Relaxed structures: SrTaO3

Biaxial strain was applied to SrTaO3 in the (110) plane. Positive strain is tensile. The atoms and the rest of the lattice relaxed, so that the only stress is the imposed one.

SrTaO3 (Pm-3m), relaxed in AM05 (VASP):
{"group": "Pm-3m", "cell": {"a": 4.025}, "sites": [["O", "3c", 0, 0.5, 0.5], ["Sr", "1a", 0, 0, 0], ["Ta", "1b", 0.5, 0.5, 0.5]]}

SrTaO3 (Pm-3m), relaxed in r2SCAN+SOC (our DFT code):
{"group": "Pm-3m", "cell": {"a": 4.032}, "sites": [["O", "3c", 0, 0.5, 0.5], ["Sr", "1a", 0, 0, 0], ["Ta", "1b", 0.5, 0.5, 0.5]]}

SrTaO3 (Pm-3m), +1.5% biaxial strain in the (110) plane, relaxed in r2SCAN (our DFT code):
{"group": "Cmmm", "cell": {"a": 5.619, "b": 5.787, "c": 4.092}, "sites": [["O", "2b", 0, 0.5, 0], ["O", "4f", 0.25, 0.25, 0.5], ["Sr", "2a", 0, 0, 0], ["Ta", "2c", 0, 0.5, 0.5]]}

SrTaO3 (Pm-3m), +1.5% biaxial strain in the (110) plane, relaxed in PBEsol (our DFT code):
{"group": "Cmmm", "cell": {"a": 5.598, "b": 5.767, "c": 4.078}, "sites": [["O", "2b", 0, 0.5, 0], ["O", "4f", 0.25, 0.25, 0.5], ["Sr", "2a", 0, 0, 0], ["Ta", "2c", 0, 0.5, 0.5]]}

SrTaO3 (Pm-3m), +1.5% biaxial strain in the (110) plane, relaxed in AM05 (VASP):
{"group": "Cmmm", "cell": {"a": 5.609, "b": 5.777, "c": 4.085}, "sites": [["O", "2b", 0, 0.5, 0], ["O", "4f", 0.25, 0.25, 0.5], ["Sr", "2a", 0, 0, 0], ["Ta", "2c", 0, 0.5, 0.5]]}

SrTaO3 (Pm-3m), +1.5% biaxial strain in the (110) plane, relaxed in r2SCAN+SOC (our DFT code):
{"group": "Cmmm", "cell": {"a": 5.621, "b": 5.787, "c": 4.092}, "sites": [["O", "2b", 0, 0.5, 0], ["O", "4f", 0.25, 0.25, 0.5], ["Sr", "2a", 0, 0, 0], ["Ta", "2c", 0, 0.5, 0.5]]}

SrTaO3 (Pm-3m), +1.5% biaxial strain in the (110) plane, relaxed in HSE06 (our DFT code):
{"group": "Cmmm", "cell": {"a": 5.616, "b": 5.776, "c": 4.084}, "sites": [["O", "2b", 0, 0.5, 0], ["O", "4f", 0.25, 0.25, 0.5], ["Sr", "2a", 0, 0, 0], ["Ta", "2c", 0, 0.5, 0.5]]}

SrTaO3 (Pm-3m), +3% biaxial strain in the (110) plane, relaxed in r2SCAN (our DFT code):
{"group": "Cmmm", "cell": {"a": 5.544, "b": 5.873, "c": 4.153}, "sites": [["O", "2b", 0, 0.5, 0], ["O", "4f", 0.25, 0.25, 0.5], ["Sr", "2a", 0, 0, 0], ["Ta", "2c", 0, 0.5, 0.5]]}

SrTaO3 (Pm-3m), +3% biaxial strain in the (110) plane, relaxed in PBEsol (our DFT code):
{"group": "Cmmm", "cell": {"a": 5.521, "b": 5.852, "c": 4.138}, "sites": [["O", "2b", 0, 0.5, 0], ["O", "4f", 0.25, 0.25, 0.5], ["Sr", "2a", 0, 0, 0], ["Ta", "2c", 0, 0.5, 0.5]]}

SrTaO3 (Pm-3m), +3% biaxial strain in the (110) plane, relaxed in AM05 (VASP):
{"group": "Cmmm", "cell": {"a": 5.533, "b": 5.862, "c": 4.145}, "sites": [["O", "2b", 0, 0.5, 0], ["O", "4f", 0.25, 0.25, 0.5], ["Sr", "2a", 0, 0, 0], ["Ta", "2c", 0, 0.5, 0.5]]}

SrTaO3 (Pm-3m), +3% biaxial strain in the (110) plane, relaxed in r2SCAN+SOC (our DFT code):
{"group": "Cmmm", "cell": {"a": 5.546, "b": 5.873, "c": 4.153}, "sites": [["O", "2b", 0, 0.5, 0], ["O", "4f", 0.25, 0.25, 0.5], ["Sr", "2a", 0, 0, 0], ["Ta", "2c", 0, 0.5, 0.5]]}

SrTaO3 (Pm-3m), +3% biaxial strain in the (110) plane, relaxed in HSE06 (our DFT code):
{"group": "Cmmm", "cell": {"a": 5.544, "b": 5.862, "c": 4.145}, "sites": [["O", "2b", 0, 0.5, 0], ["O", "4f", 0.25, 0.25, 0.5], ["Sr", "2a", 0, 0, 0], ["Ta", "2c", 0, 0.5, 0.5]]}

SrTaO3 (Pm-3m), +4.5% biaxial strain in the (110) plane, relaxed in r2SCAN (our DFT code):
{"group": "Cmmm", "cell": {"a": 5.475, "b": 5.958, "c": 4.213}, "sites": [["O", "2b", 0, 0.5, 0], ["O", "4f", 0.25, 0.25, 0.5], ["Sr", "2a", 0, 0, 0], ["Ta", "2c", 0, 0.5, 0.5]]}

SrTaO3 (Pm-3m), +4.5% biaxial strain in the (110) plane, relaxed in PBEsol (our DFT code):
{"group": "Cmmm", "cell": {"a": 5.45, "b": 5.938, "c": 4.199}, "sites": [["O", "2b", 0, 0.5, 0], ["O", "4f", 0.25, 0.25, 0.5], ["Sr", "2a", 0, 0, 0], ["Ta", "2c", 0, 0.5, 0.5]]}

SrTaO3 (Pm-3m), +4.5% biaxial strain in the (110) plane, relaxed in AM05 (VASP):
{"group": "Cmmm", "cell": {"a": 5.464, "b": 5.948, "c": 4.206}, "sites": [["O", "2b", 0, 0.5, 0], ["O", "4f", 0.25, 0.25, 0.5], ["Sr", "2a", 0, 0, 0], ["Ta", "2c", 0, 0.5, 0.5]]}

SrTaO3 (Pm-3m), +4.5% biaxial strain in the (110) plane, relaxed in r2SCAN+SOC (our DFT code):
{"group": "Cmmm", "cell": {"a": 5.478, "b": 5.958, "c": 4.213}, "sites": [["O", "2b", 0, 0.5, 0], ["O", "4f", 0.25, 0.25, 0.5], ["Sr", "2a", 0, 0, 0], ["Ta", "2c", 0, 0.5, 0.5]]}

SrTaO3 (Pm-3m), +4.5% biaxial strain in the (110) plane, relaxed in HSE06 (our DFT code):
{"group": "Cmmm", "cell": {"a": 5.476, "b": 5.947, "c": 4.205}, "sites": [["O", "2b", 0, 0.5, 0], ["O", "4f", 0.25, 0.25, 0.5], ["Sr", "2a", 0, 0, 0], ["Ta", "2c", 0, 0.5, 0.5]]}

SrTaO3 (Pm-3m), +4.5% biaxial strain in the (110) plane, other dimensions held, relaxed in r2SCAN (our DFT code):
{"group": "Cmmm", "cell": {"a": 5.702, "b": 5.958, "c": 4.213}, "sites": [["O", "2b", 0, 0.5, 0], ["O", "4f", 0.25, 0.25, 0.5], ["Sr", "2a", 0, 0, 0], ["Ta", "2c", 0, 0.5, 0.5]]}

SrTaO3 (Pm-3m), +4.5% biaxial strain in the (110) plane, other dimensions held, relaxed in PBEsol (our DFT code):
{"group": "Cmmm", "cell": {"a": 5.682, "b": 5.938, "c": 4.199}, "sites": [["O", "2b", 0, 0.5, 0], ["O", "4f", 0.25, 0.25, 0.5], ["Sr", "2a", 0, 0, 0], ["Ta", "2c", 0, 0.5, 0.5]]}

SrTaO3 (Pm-3m), +4.5% biaxial strain in the (110) plane, other dimensions held, relaxed in AM05 (VASP):
{"group": "Cmmm", "cell": {"a": 5.692, "b": 5.948, "c": 4.206}, "sites": [["O", "2b", 0, 0.5, 0], ["O", "4f", 0.25, 0.25, 0.5], ["Sr", "2a", 0, 0, 0], ["Ta", "2c", 0, 0.5, 0.5]]}

SrTaO3 (Pm-3m), +4.5% biaxial strain in the (110) plane, other dimensions held, relaxed in r2SCAN+SOC (our DFT code):
{"group": "Cmmm", "cell": {"a": 5.702, "b": 5.958, "c": 4.213}, "sites": [["O", "2b", 0, 0.5, 0], ["O", "4f", 0.25, 0.25, 0.5], ["Sr", "2a", 0, 0, 0], ["Ta", "2c", 0, 0.5, 0.5]]}

SrTaO3 (Pm-3m), +4.5% biaxial strain in the (110) plane, other dimensions held, relaxed in HSE06 (our DFT code):
{"group": "Cmmm", "cell": {"a": 5.691, "b": 5.947, "c": 4.205}, "sites": [["O", "2b", 0, 0.5, 0], ["O", "4f", 0.25, 0.25, 0.5], ["Sr", "2a", 0, 0, 0], ["Ta", "2c", 0, 0.5, 0.5]]}
